Relaxed structures: K2CaSn2S4

Films of K2CaSn2S4 with (010) faces were cut to different thicknesses. Each has the bulk's composition, and bare surfaces. Indices refer to the conventional cell of the ordered crystal (C2/m). The in-plane lattice was held at the bulk's, and all atoms relaxed.

K2CaSn2S4 (C2/m), relaxed in r2SCAN+rVV10:
{"group": "C2/m", "cell": {"a": 16.216, "b": 4.045, "c": 9.973, "beta": 125.14}, "sites": [["Ca", "2a", 0, 0, 0], ["K", "4i", 0.1191, 0, 0.7796], ["S", "4i", 0.0289, 0.5, 0.2221], ["S", "4i", 0.2119, 0, 0.1713], ["Sn", "4i", 0.2122, 0.5, 0.3483]]}

The (010) surface of K2CaSn2S4 (C2/m), 4.0 Å film, relaxed in HSE06:
18
Lattice="13.2337 -0.1513 0 -0.7044 10.5456 0 0 0 15.0155" pbc="T T F"
S 12.252 2.286 5.266
S 0.277 8.109 5.266
Ca 0 0 6.013
K 1.762 3.607 6.026
K 10.767 6.787 6.026
Sn 10.175 1.581 6.255
Sn 2.354 8.813 6.255
S 2.477 0.539 6.959
S 10.052 9.855 6.959
S 3.787 4.658 8.057
S 8.742 5.736 8.057
Sn 9.323 3.464 8.761
Sn 3.206 6.93 8.761
K 4.502 1.59 8.989
Ca 6.265 5.197 9.003
K 8.027 8.804 8.989
S 7.246 2.76 9.75
S 5.283 7.634 9.75

The (010) surface of K2CaSn2S4 (C2/m), 4.0 Å film, relaxed in PBEsol:
18
Lattice="13.0508 -0.001 0 -0.5784 10.2562 0 0 0 15.0155" pbc="T T F"
S 12.086 2.448 5.282
S 0.387 7.807 5.282
Ca 0 0 5.976
K 1.739 3.627 6.055
K 10.733 6.628 6.055
Sn 10.019 1.694 6.274
Sn 2.453 8.561 6.274
S 2.438 0.59 6.933
S 10.035 9.665 6.933
S 3.798 4.537 8.082
S 8.674 5.718 8.082
Sn 9.268 3.432 8.741
Sn 3.205 6.823 8.741
K 4.497 1.5 8.961
Ca 6.236 5.128 9.04
K 7.975 8.755 8.961
S 7.201 2.679 9.734
S 5.271 7.576 9.734

The (010) surface of K2CaSn2S4 (C2/m), 4.0 Å film, relaxed in r2SCAN:
18
Lattice="13.1782 -0.0512 0 -0.6234 10.389 0 0 0 15.0155" pbc="T T F"
S 12.193 2.421 5.293
S 0.361 7.917 5.293
Ca 0 0 5.971
K 1.76 3.667 6.026
K 10.795 6.67 6.026
Sn 10.112 1.669 6.257
Sn 2.443 8.669 6.257
S 2.475 0.571 6.907
S 10.08 9.767 6.907
S 3.803 4.598 8.109
S 8.752 5.739 8.109
Sn 9.343 3.449 8.759
Sn 3.211 6.889 8.759
K 4.518 1.501 8.99
Ca 6.277 5.169 9.045
K 8.037 8.836 8.99
S 7.262 2.697 9.722
S 5.293 7.641 9.722

The (010) surface of K2CaSn2S4 (C2/m), 4.0 Å film, relaxed in r2SCAN+rVV10:
18
Lattice="13.2884 0.0716 0 -0.5364 9.9509 0 0 0 15.0155" pbc="T T F"
S 12.304 2.607 5.392
S 0.448 7.415 5.392
Ca 0 0 5.942
K 1.738 3.842 6.07
K 11.014 6.18 6.07
Sn 10.21 1.75 6.239
Sn 2.542 8.273 6.239
S 2.486 0.622 6.801
S 10.265 9.401 6.801
S 3.889 4.39 8.214
S 8.862 5.633 8.214
Sn 9.454 3.333 8.777
Sn 3.298 6.689 8.777
K 4.638 1.169 8.945
K 8.114 8.854 8.945
Ca 6.376 5.011 9.074
S 7.36 2.476 9.623
S 5.392 7.547 9.623

The (010) surface of K2CaSn2S4 (C2/m), 6.0 Å film, relaxed in HSE06:
27
Lattice="13.2337 -0.1513 0 -0.7044 10.5456 0 0 0 17.0311" pbc="T T F"
K 2.751 2.034 6.018
K 9.778 8.36 6.018
S 12.926 1.966 6.604
S 3.514 5.007 6.558
S 9.015 5.387 6.558
S -0.396 8.429 6.604
Sn 10.529 1.736 6.725
Ca 6.265 5.197 6.75
Sn 2 8.658 6.725
Ca 0 0 8.516
S 2.829 -0.008 8.516
S 6.667 3.164 8.516
Sn 8.988 3.867 8.516
K 1.015 4.162 8.516
K 11.514 6.232 8.516
Sn 3.542 6.527 8.516
S 5.862 7.231 8.516
S 9.701 10.402 8.516
Sn 10.529 1.736 10.307
Ca 6.265 5.197 10.281
Sn 2 8.658 10.307
S 12.926 1.966 10.427
S -0.396 8.429 10.427
S 3.514 5.007 10.473
S 9.015 5.387 10.473
K 2.751 2.034 11.013
K 9.778 8.36 11.013

The (010) surface of K2CaSn2S4 (C2/m), 6.0 Å film, relaxed in PBEsol:
27
Lattice="13.0508 -0.001 0 -0.5784 10.2562 0 0 0 17.0311" pbc="T T F"
K 2.729 1.974 6.006
K 9.743 8.282 6.006
S 3.517 4.901 6.539
S 8.955 5.354 6.539
S 12.776 2.091 6.625
S -0.303 8.164 6.625
Sn 10.382 1.814 6.726
Ca 6.236 5.128 6.74
Sn 2.09 8.442 6.726
Ca 0 0 8.516
S 2.797 0.072 8.516
S 6.582 3.13 8.516
Sn 8.899 3.851 8.516
K 1.086 4.086 8.516
K 11.386 6.17 8.516
Sn 3.574 6.404 8.516
S 5.89 7.125 8.516
S 9.676 10.183 8.516
Sn 10.382 1.814 10.305
Ca 6.236 5.128 10.291
Sn 2.09 8.442 10.305
S 12.776 2.091 10.406
S -0.303 8.164 10.406
S 3.517 4.901 10.492
S 8.955 5.354 10.492
K 2.729 1.974 11.025
K 9.743 8.282 11.025

The (010) surface of K2CaSn2S4 (C2/m), 6.0 Å film, relaxed in r2SCAN:
27
Lattice="13.1782 -0.0512 0 -0.6234 10.389 0 0 0 17.0311" pbc="T T F"
K 2.734 2.001 5.972
K 9.821 8.337 5.972
S 12.861 2.055 6.603
S 3.53 4.951 6.553
S 9.025 5.386 6.553
S -0.306 8.283 6.603
Sn 10.468 1.766 6.713
Ca 6.277 5.169 6.737
Sn 2.086 8.572 6.713
Ca 0 0 8.516
S 2.815 0.066 8.516
S 6.661 3.147 8.516
Sn 8.982 3.86 8.516
K 1.061 4.124 8.516
K 11.493 6.214 8.516
Sn 3.572 6.478 8.516
S 5.893 7.191 8.516
S 9.74 10.272 8.516
Sn 10.468 1.766 10.318
Ca 6.277 5.169 10.294
Sn 2.086 8.572 10.318
S 12.861 2.055 10.428
S -0.306 8.283 10.428
S 3.53 4.951 10.478
S 9.025 5.386 10.478
K 2.734 2.001 11.059
K 9.821 8.337 11.059

The (010) surface of K2CaSn2S4 (C2/m), 6.0 Å film, relaxed in r2SCAN+rVV10:
27
Lattice="13.2884 0.0716 0 -0.5364 9.9509 0 0 0 17.0311" pbc="T T F"
K 2.601 1.982 5.856
K 10.151 8.04 5.856
S 3.635 4.806 6.541
S 9.117 5.216 6.541
S 12.889 2.191 6.633
S -0.137 7.832 6.633
Sn 10.524 1.725 6.722
Ca 6.376 5.011 6.721
Sn 2.228 8.297 6.722
Ca 0 0 8.516
S 2.776 0.245 8.516
S 6.722 3.005 8.516
Sn 9.03 3.718 8.516
K 1.16 4.073 8.516
K 11.592 5.95 8.516
Sn 3.722 6.305 8.516
S 6.03 7.017 8.516
S 9.976 9.778 8.516
Sn 10.524 1.725 10.309
Ca 6.376 5.011 10.31
Sn 2.228 8.297 10.309
S 12.889 2.191 10.398
S -0.137 7.832 10.398
S 3.635 4.806 10.49
S 9.117 5.216 10.49
K 2.601 1.982 11.175
K 10.151 8.04 11.175

The (010) surface of K2CaSn2S4 (C2/m), 8.1 Å film, relaxed in HSE06:
36
Lattice="13.2337 -0.1513 0 -0.7044 10.5456 0 0 0 19.0466" pbc="T T F"
S 3.59 4.96 6.474
S 8.94 5.434 6.474
S 12.712 1.84 6.622
K 4.266 1.903 6.623
K 8.263 8.491 6.623
S -0.183 8.554 6.622
Sn 10.376 1.447 6.743
Sn 2.153 8.947 6.743
Ca 6.265 5.197 6.751
Sn 8.993 3.714 8.256
K 1.163 3.835 8.281
K 11.367 6.56 8.281
Sn 3.536 6.68 8.256
S 6.592 3.129 8.435
S 5.938 7.265 8.435
Ca 0 0 8.479
S 2.859 0.107 8.761
S 9.67 10.287 8.761
S 3.405 5.09 10.286
S 9.124 5.304 10.286
S 12.907 1.917 10.612
Ca 6.265 5.197 10.567
S -0.377 8.478 10.612
Sn 10.505 1.331 10.79
K 5.102 1.362 10.765
K 7.427 9.032 10.765
Sn 2.024 9.063 10.79
Ca 0 0 12.295
Sn 9.122 3.599 12.303
Sn 3.407 6.796 12.303
S 6.786 3.205 12.425
K 1.999 3.294 12.423
K 10.531 7.1 12.423
S 5.743 7.189 12.425
S 2.675 0.237 12.572
S 9.854 10.157 12.572

The (010) surface of K2CaSn2S4 (C2/m), 8.1 Å film, relaxed in PBEsol:
36
Lattice="13.0508 -0.001 0 -0.5784 10.2562 0 0 0 19.0466" pbc="T T F"
S 3.592 4.858 6.513
S 8.881 5.397 6.513
K 4.337 1.859 6.621
S 12.581 1.943 6.574
S -0.108 8.312 6.574
K 8.135 8.396 6.621
Sn 10.252 1.527 6.714
Sn 2.22 8.728 6.714
Ca 6.236 5.128 6.821
K 1.251 3.679 8.287
Sn 8.953 3.706 8.338
Sn 3.52 6.549 8.338
K 11.221 6.576 8.287
Ca 0 0 8.45
S 6.553 3.084 8.502
S 5.919 7.171 8.502
S 2.805 0.219 8.705
S 9.667 10.036 8.705
S 3.431 4.909 10.342
S 9.041 5.346 10.342
S 12.734 2.043 10.544
S -0.262 8.213 10.544
Ca 6.236 5.128 10.597
Sn 10.334 1.42 10.708
Sn 2.138 8.835 10.708
K 4.985 1.449 10.759
K 7.488 8.807 10.759
Ca 0 0 12.226
Sn 9.035 3.599 12.332
Sn 3.438 6.656 12.332
K 1.899 3.269 12.426
K 10.574 6.986 12.426
S 2.645 0.27 12.534
S 6.706 3.183 12.472
S 5.766 7.072 12.472
S 9.828 9.985 12.534

The (010) surface of K2CaSn2S4 (C2/m), 8.1 Å film, relaxed in r2SCAN:
36
Lattice="13.1782 -0.0512 0 -0.6234 10.389 0 0 0 19.0466" pbc="T T F"
S 3.608 4.897 6.479
S 8.947 5.44 6.479
K 4.333 1.859 6.586
S 12.679 1.916 6.589
S -0.125 8.422 6.589
K 8.221 8.479 6.586
Sn 10.35 1.498 6.715
Sn 2.205 8.84 6.715
Ca 6.277 5.169 6.76
K 1.23 3.739 8.299
Sn 9.019 3.733 8.282
Sn 3.536 6.604 8.282
K 11.325 6.599 8.299
S 6.619 3.106 8.45
S 5.936 7.232 8.45
Ca 0 0 8.472
S 2.834 0.182 8.731
S 9.72 10.155 8.731
S 3.443 4.986 10.315
S 9.112 5.351 10.315
S 12.837 2.012 10.597
Ca 6.277 5.169 10.575
S -0.282 8.326 10.597
K 5.048 1.43 10.748
K 7.507 8.908 10.748
Sn 10.437 1.384 10.765
Sn 2.118 8.954 10.765
Ca 0 0 12.287
Sn 9.106 3.62 12.332
Sn 3.449 6.718 12.332
S 6.776 3.202 12.457
K 1.944 3.31 12.46
K 10.611 7.028 12.46
S 5.779 7.136 12.457
S 2.67 0.272 12.568
S 9.885 10.066 12.568

The (010) surface of K2CaSn2S4 (C2/m), 8.1 Å film, relaxed in r2SCAN+rVV10:
36
Lattice="13.2884 0.0716 0 -0.5364 9.9509 0 0 0 19.0466" pbc="T T F"
S 3.726 4.708 6.485
S 9.025 5.314 6.485
K 4.525 1.715 6.6
S 12.768 2.037 6.581
S -0.016 7.986 6.581
K 8.227 8.308 6.6
Sn 10.465 1.532 6.698
Sn 2.287 8.49 6.698
Ca 6.376 5.011 6.787
K 1.338 3.604 8.274
Sn 9.119 3.654 8.333
Sn 3.633 6.369 8.333
K 11.414 6.418 8.274
Ca 0 0 8.451
S 6.745 2.958 8.489
S 6.006 7.064 8.489
S 2.799 0.287 8.718
S 9.953 9.735 8.718
S 3.577 4.724 10.329
S 9.175 5.299 10.329
S 12.919 2.125 10.558
Ca 6.376 5.011 10.595
S -0.167 7.898 10.558
Sn 10.545 1.429 10.714
Sn 2.207 8.593 10.714
K 5.038 1.407 10.772
K 7.714 8.616 10.772
Ca 0 0 12.26
Sn 9.199 3.551 12.349
Sn 3.553 6.472 12.349
K 1.851 3.296 12.446
K 10.901 6.726 12.446
S 6.896 3.046 12.466
S 5.856 6.976 12.466
S 2.649 0.303 12.562
S 10.102 9.72 12.562
